Relaxed structures: Mg2RhAu4

In Mg2RhAu4, every Rh atom was replaced by Ni, Cu or Ag. Each began in the structure of Mg2RhAu4, and the atoms and the lattice relaxed within its symmetry.

Mg2RhAu4 (I4/mmm), relaxed in optB86b-vdW (VASP):
{"group": "I4/mmm", "cell": {"a": 5.561, "c": 8.172}, "sites": [["Au", "8f", 0.25, 0.25, 0.25], ["Mg", "4c", 0, 0.5, 0], ["Rh", "2a", 0, 0, 0]]}

Mg2RhAu4 (I4/mmm), relaxed in TM (VASP):
{"group": "I4/mmm", "cell": {"a": 5.515, "c": 8.167}, "sites": [["Au", "8f", 0.25, 0.25, 0.25], ["Mg", "4c", 0, 0.5, 0], ["Rh", "2a", 0, 0, 0]]}

Mg2RhAu4 (I4/mmm), relaxed in r2SCAN+rVV10 (our DFT code):
{"group": "I4/mmm", "cell": {"a": 5.516, "c": 8.174}, "sites": [["Au", "8f", 0.25, 0.25, 0.25], ["Mg", "4c", 0, 0.5, 0], ["Rh", "2a", 0, 0, 0]]}

Mg2RhAu4 (I4/mmm), relaxed in HSEsol (our DFT code):
{"group": "I4/mmm", "cell": {"a": 5.477, "c": 8.213}, "sites": [["Au", "8f", 0.25, 0.25, 0.25], ["Mg", "4c", 0, 0.5, 0], ["Rh", "2a", 0, 0, 0]]}

Mg2RhAu4 (I4/mmm), relaxed in HSE06 (our DFT code):
{"group": "I4/mmm", "cell": {"a": 5.533, "c": 8.282}, "sites": [["Au", "8f", 0.25, 0.25, 0.25], ["Mg", "4c", 0, 0.5, 0], ["Rh", "2a", 0, 0, 0]]}

Mg2RhAu4 (I4/mmm), relaxed in vdW-DF2 (SIESTA):
{"group": "I4/mmm", "cell": {"a": 5.91, "c": 8.216}, "sites": [["Au", "8f", 0.25, 0.25, 0.25], ["Mg", "4c", 0, 0.5, 0], ["Rh", "2a", 0, 0, 0]]}

Mg2NiAu4 (I4/mmm), relaxed in optB86b-vdW (VASP):
{"group": "I4/mmm", "cell": {"a": 5.598, "c": 7.771}, "sites": [["Au", "8f", 0.25, 0.25, 0.25], ["Mg", "4c", 0, 0.5, 0], ["Ni", "2a", 0, 0, 0]]}

Mg2NiAu4 (I4/mmm), relaxed in TM (VASP):
{"group": "I4/mmm", "cell": {"a": 5.526, "c": 7.807}, "sites": [["Au", "8f", 0.25, 0.25, 0.25], ["Mg", "4c", 0, 0.5, 0], ["Ni", "2a", 0, 0, 0]]}

Mg2NiAu4 (I4/mmm), relaxed in r2SCAN+rVV10 (our DFT code):
{"group": "I4/mmm", "cell": {"a": 5.543, "c": 7.777}, "sites": [["Au", "8f", 0.25, 0.25, 0.25], ["Mg", "4c", 0, 0.5, 0], ["Ni", "2a", 0, 0, 0]]}

Mg2NiAu4 (I4/mmm), relaxed in HSEsol (our DFT code):
{"group": "I4/mmm", "cell": {"a": 5.475, "c": 7.91}, "sites": [["Au", "8f", 0.25, 0.25, 0.25], ["Mg", "4c", 0, 0.5, 0], ["Ni", "2a", 0, 0, 0]]}

Mg2NiAu4 (I4/mmm), relaxed in HSE06 (our DFT code):
{"group": "I4/mmm", "cell": {"a": 5.532, "c": 7.988}, "sites": [["Au", "8f", 0.25, 0.25, 0.25], ["Mg", "4c", 0, 0.5, 0], ["Ni", "2a", 0, 0, 0]]}

Mg2CuAu4 (I4/mmm), relaxed in PBEsol (our DFT code):
{"group": "I4/mmm", "cell": {"a": 5.555, "c": 7.882}, "sites": [["Au", "8f", 0.25, 0.25, 0.25], ["Cu", "2a", 0, 0, 0], ["Mg", "4c", 0, 0.5, 0]]}

Mg2CuAu4 (I4/mmm), relaxed in optB86b-vdW (VASP):
{"group": "I4/mmm", "cell": {"a": 5.687, "c": 7.679}, "sites": [["Au", "8f", 0.25, 0.25, 0.25], ["Cu", "2a", 0, 0, 0], ["Mg", "4c", 0, 0.5, 0]]}

Mg2CuAu4 (I4/mmm), relaxed in TM (VASP):
{"group": "I4/mmm", "cell": {"a": 5.588, "c": 7.772}, "sites": [["Au", "8f", 0.25, 0.25, 0.25], ["Cu", "2a", 0, 0, 0], ["Mg", "4c", 0, 0.5, 0]]}

Mg2CuAu4 (I4/mmm), relaxed in r2SCAN+rVV10 (our DFT code):
{"group": "I4/mmm", "cell": {"a": 5.627, "c": 7.702}, "sites": [["Au", "8f", 0.25, 0.25, 0.25], ["Cu", "2a", 0, 0, 0], ["Mg", "4c", 0, 0.5, 0]]}

Mg2CuAu4 (I4/mmm), relaxed in HSEsol (our DFT code):
{"group": "I4/mmm", "cell": {"a": 5.525, "c": 7.959}, "sites": [["Au", "8f", 0.25, 0.25, 0.25], ["Cu", "2a", 0, 0, 0], ["Mg", "4c", 0, 0.5, 0]]}

Mg2CuAu4 (I4/mmm), relaxed in HSE06 (our DFT code):
{"group": "I4/mmm", "cell": {"a": 5.618, "c": 7.953}, "sites": [["Au", "8f", 0.25, 0.25, 0.25], ["Cu", "2a", 0, 0, 0], ["Mg", "4c", 0, 0.5, 0]]}

Mg2AgAu4 (I4/mmm), relaxed in PBEsol (our DFT code):
{"group": "I4/mmm", "cell": {"a": 5.602, "c": 8.19}, "sites": [["Ag", "2a", 0, 0, 0], ["Au", "8f", 0.25, 0.25, 0.25], ["Mg", "4c", 0, 0.5, 0]]}

Mg2AgAu4 (I4/mmm), relaxed in optB86b-vdW (VASP):
{"group": "I4/mmm", "cell": {"a": 5.71, "c": 8.057}, "sites": [["Ag", "2a", 0, 0, 0], ["Au", "8f", 0.25, 0.25, 0.25], ["Mg", "4c", 0, 0.5, 0]]}

Mg2AgAu4 (I4/mmm), relaxed in TM (VASP):
{"group": "I4/mmm", "cell": {"a": 5.626, "c": 8.136}, "sites": [["Ag", "2a", 0, 0, 0], ["Au", "8f", 0.25, 0.25, 0.25], ["Mg", "4c", 0, 0.5, 0]]}

Mg2AgAu4 (I4/mmm), relaxed in r2SCAN+rVV10 (our DFT code):
{"group": "I4/mmm", "cell": {"a": 5.656, "c": 8.085}, "sites": [["Ag", "2a", 0, 0, 0], ["Au", "8f", 0.25, 0.25, 0.25], ["Mg", "4c", 0, 0.5, 0]]}

Mg2AgAu4 (I4/mmm), relaxed in HSEsol (our DFT code):
{"group": "I4/mmm", "cell": {"a": 5.599, "c": 8.19}, "sites": [["Ag", "2a", 0, 0, 0], ["Au", "8f", 0.25, 0.25, 0.25], ["Mg", "4c", 0, 0.5, 0]]}

Mg2AgAu4 (I4/mmm), relaxed in HSE06 (our DFT code):
{"group": "I4/mmm", "cell": {"a": 5.689, "c": 8.204}, "sites": [["Ag", "2a", 0, 0, 0], ["Au", "8f", 0.25, 0.25, 0.25], ["Mg", "4c", 0, 0.5, 0]]}
